Relaxed structures: CdZnSe2

In CdZnSe2, one Se atom in 18 (next to 3 Cd and 1 Zn) was replaced by P, As or Br. All runs used one cell of 36 atoms, in which the atoms and the lattice relaxed.

CdZnSe2 (P3m1), relaxed in r2SCAN (VASP):
{"group": "P3m1", "cell": {"a": 4.155, "c": 6.885}, "sites": [["Cd", "1b", "1/3", "2/3", 0.5066], ["Se", "1a", 0, 0, 0.355], ["Se", "1b", "1/3", "2/3", 0.891], ["Zn", "1a", 0, 0, 0.9994]]}

P substituting for Se (next to 3 Cd and 1 Zn) in CdZnSe2 (P3m1), 1 in 18, spin-polarized, relaxed in r2SCAN (VASP):
{"group": "R3m", "cell": {"a": 12.403, "c": 20.7}, "sites": [["Cd", "9b", 0.105, 0.2099, 0.1654], ["Cd", "9b", 0.1097, 0.5549, 0.4983], ["Cd", "9b", 0.1106, 0.2213, 0.4966], ["P", "3a", 0, 0, 0.2162], ["Se", "3a", 0, 0, 0.5494], ["Se", "3a", 0, 0, 0.8817], ["Se", "9b", 0.1107, 0.5553, 0.3702], ["Se", "9b", 0.111, 0.2219, 0.3696], ["Se", "9b", 0.111, 0.5555, 0.7035], ["Se", "18c", 0.0019, 0.3334, 0.215], ["Zn", "3a", 0, 0, 0.0002], ["Zn", "3a", 0, 0, 0.3273], ["Zn", "3a", 0, 0, 0.668], ["Zn", "18c", 0.0002, 0.333, 0.0002]]}

P substituting for Se (next to 3 Cd and 1 Zn) in CdZnSe2 (P3m1), 1 in 18, spin-polarized, relaxed in PBEsol (VASP):
{"group": "R3m", "cell": {"a": 12.321, "c": 20.551}, "sites": [["Cd", "9b", 0.1048, 0.2097, 0.1649], ["Cd", "9b", 0.1095, 0.5548, 0.4983], ["Cd", "9b", 0.1108, 0.2216, 0.4969], ["P", "3a", 0, 0, 0.2159], ["Se", "3a", 0, 0, 0.5494], ["Se", "3a", 0, 0, 0.8814], ["Se", "9b", 0.1106, 0.5553, 0.3703], ["Se", "9b", 0.1107, 0.2213, 0.3698], ["Se", "9b", 0.1108, 0.5554, 0.7033], ["Se", "18c", 0.0002, 0.3357, 0.8815], ["Zn", "3a", 0, 0, 0.0002], ["Zn", "3a", 0, 0, 0.3273], ["Zn", "3a", 0, 0, 0.6682], ["Zn", "18c", 0.0001, 0.3328, 0.3337]]}

As substituting for Se (next to 3 Cd and 1 Zn) in CdZnSe2 (P3m1), 1 in 18, spin-polarized, relaxed in r2SCAN (VASP):
{"group": "R3m", "cell": {"a": 12.422, "c": 20.763}, "sites": [["As", "3a", 0, 0, 0.2167], ["Cd", "9b", 0.1081, 0.2161, 0.1627], ["Cd", "9b", 0.11, 0.555, 0.4981], ["Cd", "9b", 0.1109, 0.2218, 0.498], ["Se", "3a", 0, 0, 0.5498], ["Se", "3a", 0, 0, 0.8814], ["Se", "9b", 0.1103, 0.5551, 0.7018], ["Se", "9b", 0.1107, 0.5554, 0.3703], ["Se", "9b", 0.1107, 0.5554, 0.0376], ["Se", "18c", 0.0005, 0.3353, 0.8818], ["Zn", "3a", 0, 0, 0.3316], ["Zn", "3a", 0, 0, 0.6682], ["Zn", "3a", 0, 0, 0.9997], ["Zn", "18c", 0.0001, 0.3345, 0.0001]]}

As substituting for Se (next to 3 Cd and 1 Zn) in CdZnSe2 (P3m1), 1 in 18, spin-polarized, relaxed in PBEsol (VASP):
{"group": "R3m", "cell": {"a": 12.34, "c": 20.614}, "sites": [["As", "3a", 0, 0, 0.2166], ["Cd", "9b", 0.1076, 0.2151, 0.1625], ["Cd", "9b", 0.1096, 0.5548, 0.4981], ["Cd", "9b", 0.1111, 0.2222, 0.4981], ["Se", "3a", 0, 0, 0.5496], ["Se", "3a", 0, 0, 0.8809], ["Se", "9b", 0.1103, 0.5552, 0.7018], ["Se", "9b", 0.1106, 0.5553, 0.3703], ["Se", "9b", 0.1109, 0.5555, 0.0379], ["Se", "18c", 0.0006, 0.3357, 0.8817], ["Zn", "3a", 0, 0, 0.332], ["Zn", "3a", 0, 0, 0.6682], ["Zn", "3a", 0, 0, 0.9994], ["Zn", "18c", 0.0003, 0.3347, 0.0003]]}

Br substituting for Se (next to 3 Cd and 1 Zn) in CdZnSe2 (P3m1), 1 in 18, relaxed in r2SCAN (VASP):
{"group": "R3m", "cell": {"a": 12.55, "c": 20.697}, "sites": [["Br", "3a", 0, 0, 0.2152], ["Cd", "9b", 0.0955, 0.5477, 0.8279], ["Cd", "9b", 0.1087, 0.5543, 0.166], ["Cd", "9b", 0.11, 0.22, 0.8291], ["Se", "3a", 0, 0, 0.5464], ["Se", "3a", 0, 0, 0.8813], ["Se", "9b", 0.109, 0.5545, 0.0367], ["Se", "9b", 0.1107, 0.2214, 0.0349], ["Se", "9b", 0.1108, 0.2216, 0.7014], ["Se", "18c", 0.0006, 0.3363, 0.5484], ["Zn", "3a", 0, 0, 0.0001], ["Zn", "3a", 0, 0, 0.3501], ["Zn", "3a", 0, 0, 0.6655], ["Zn", "18c", 0.0004, 0.3342, 0.3344]]}

Br substituting for Se (next to 3 Cd and 1 Zn) in CdZnSe2 (P3m1), 1 in 18, relaxed in PBEsol (VASP):
{"group": "R3m", "cell": {"a": 12.474, "c": 20.536}, "sites": [["Br", "3a", 0, 0, 0.2156], ["Cd", "9b", 0.0956, 0.5478, 0.8284], ["Cd", "9b", 0.1087, 0.5543, 0.1658], ["Cd", "9b", 0.1099, 0.2197, 0.829], ["Se", "3a", 0, 0, 0.5458], ["Se", "3a", 0, 0, 0.8812], ["Se", "9b", 0.1089, 0.5544, 0.0366], ["Se", "9b", 0.1107, 0.2213, 0.7012], ["Se", "9b", 0.1107, 0.2214, 0.0352], ["Se", "18c", 0.0011, 0.3367, 0.5483], ["Zn", "3a", 0, 0, 0.0005], ["Zn", "3a", 0, 0, 0.3489], ["Zn", "3a", 0, 0, 0.6652], ["Zn", "18c", 0.0002, 0.3341, 0.3348]]}
